Cu3AgCd2Ge2S4Se4 (C2)

Cu3AgCd2Ge2S4Se4 was built from Cu2CdGeS2Se2 (Fmm2) by replacing 25% of the Cu by Ag in an ordered pattern.

We optimised the atoms and lattice with plane-wave HSE06 in VASP, keeping the symmetry. For comparison we relaxed it with r2SCAN (VASP).

Computing times, on virtual CPUs of a shared Intel Xeon server
Method | k-points | One run
HSE06 (VASP) | 2×2×2 | not given
r2SCAN (VASP) | 4×4×3 | not given
mBJ (VASP) | 4×4×3 | not given
TASK (GPAW) | 4×4×3 | 6.3 min on 4 CPUs
SCAN0 (VASP) | 2×2×2 | not given
One run is the wall time to compute the 16-atom cell from scratch, at fixed geometry with those k-points, plus any analysis of its bands, orbitals and charges, which differs between methods. Semilocal runs correct the energies, forces and stresses of HSE06 (VASP) for a coarse k-mesh, and a single run's time leaves them out.

The formation energy's elemental references include the S8 molecule. The HSE06 k-mesh is coarse, which can put its gap about 0.1 eV off.

The crystal is monoclinic (C2). Its primitive cell in extended XYZ format, in Å:
16
Lattice="0.0093 4.0493 -5.5283 0.0093 4.0493 5.5283 8.0102 0.0187 0" pbc="T T T"
S 2.239 4.189 4.264
S 6.227 4.061 -1.156
S 5.807 4.065 4.372
S 1.785 3.919 -1.264
Ag 2.017 6.079 0.006
Cu 6.012 2.039 0.017
Cu 2.007 2.029 0.071
Cu 6.022 6.088 -0.073
Ge 4.051 4.094 2.949
Ge 7.983 4.033 -2.579
Se 4.152 5.947 1.506
Se 8.007 1.855 1.471
Se 4.018 2.223 1.471
Se 7.891 6.229 1.506
Cd 4.027 4.087 -2.548
Cd 8.007 4.039 2.98

Method | Band gap (eV) | Formation energy (eV/atom) | Volume per atom (Å³)
HSE06 | 1.24 | −0.467 | 22.41
r2SCAN | 0.44 | −0.445 | 22.14

In HSE06 the gap is direct in this ordered cell; the valence edge is mainly Se p and Cu d. SCAN0 typically makes a semiconductor's gap 0.7 eV too wide. The hybrid SCAN0 in the program VASP disagrees on the band gap, giving 2.05 eV. PBEsol in the program GPAW disagrees on the band gap, giving 0.10 eV.

At 0 K, the machine-learned potential PET-OMat-S finds no imaginary vibration in a supercell of 64 atoms. Its HSE06 energy of mixing from Cu2CdGeS2Se2 and Ag2CdGeS2Se2 in the Fmm2 structure is +6 meV/atom.